Relaxed structures: ZnGeN2

In ZnGeN2, every Ge atom was replaced by Si or Sn. Each began in the structure of ZnGeN2, and the atoms and the lattice relaxed within its symmetry.

ZnSnN2 (R3m), held on the lattice of ZnGeN2, relaxed in PBE (VASP):
{"group": "R3m", "cell": {"a": 3.223, "c": 15.982}, "sites": [["N", "3a", 0, 0, 0.3801], ["N", "3a", 0, 0, 0.8711], ["Sn", "3a", 0, 0, 0.9945], ["Zn", "3a", 0, 0, 0.5043]]}
